Relaxed structures: Fe4SbAs

Biaxial strain was applied to Fe4SbAs in the (110) plane. Positive strain is tensile. The atoms and the rest of the lattice relaxed, so that the only stress is the imposed one.

Fe4SbAs (P4mm), -1.2% biaxial strain in the (110) plane, spin-polarized, relaxed in PBEsol (VASP):
{"group": "Cmm2", "cell": {"a": 5.214, "b": 5.343, "c": 5.788}, "sites": [["As", "2a", 0, 0, 0.7213], ["Fe", "2a", 0, 0, 0.2984], ["Fe", "2b", 0, 0.5, 0.7237], ["Fe", "4c", 0.25, 0.25, 0.9851], ["Sb", "2b", 0, 0.5, 0.2864]]}

Fe4SbAs (P4mm), -2.4% biaxial strain in the (110) plane, spin-polarized, relaxed in PBEsol (VASP):
{"group": "Cmm2", "cell": {"a": 5.151, "b": 5.437, "c": 5.718}, "sites": [["As", "2a", 0, 0, 0.7201], ["Fe", "2a", 0, 0, 0.2946], ["Fe", "2b", 0, 0.5, 0.7257], ["Fe", "4c", 0.25, 0.25, 0.9858], ["Sb", "2b", 0, 0.5, 0.2879]]}

Fe4SbAs (P4mm), -3.6% biaxial strain in the (110) plane, spin-polarized, relaxed in PBEsol (VASP):
{"group": "Cmm2", "cell": {"a": 5.088, "b": 5.56, "c": 5.647}, "sites": [["As", "2a", 0, 0, 0.7192], ["Fe", "2a", 0, 0, 0.2901], ["Fe", "2b", 0, 0.5, 0.7285], ["Fe", "4c", 0.25, 0.25, 0.9866], ["Sb", "2b", 0, 0.5, 0.289]]}

Fe4SbAs (P4mm), -3.6% biaxial strain in the (110) plane, other dimensions held, spin-polarized, relaxed in PBEsol (VASP):
{"group": "Cmm2", "cell": {"a": 5.088, "b": 5.278, "c": 5.647}, "sites": [["As", "2a", 0, 0, 0.7174], ["Fe", "2a", 0, 0, 0.3016], ["Fe", "2b", 0, 0.5, 0.7207], ["Fe", "4c", 0.25, 0.25, 0.9857], ["Sb", "2b", 0, 0.5, 0.289]]}
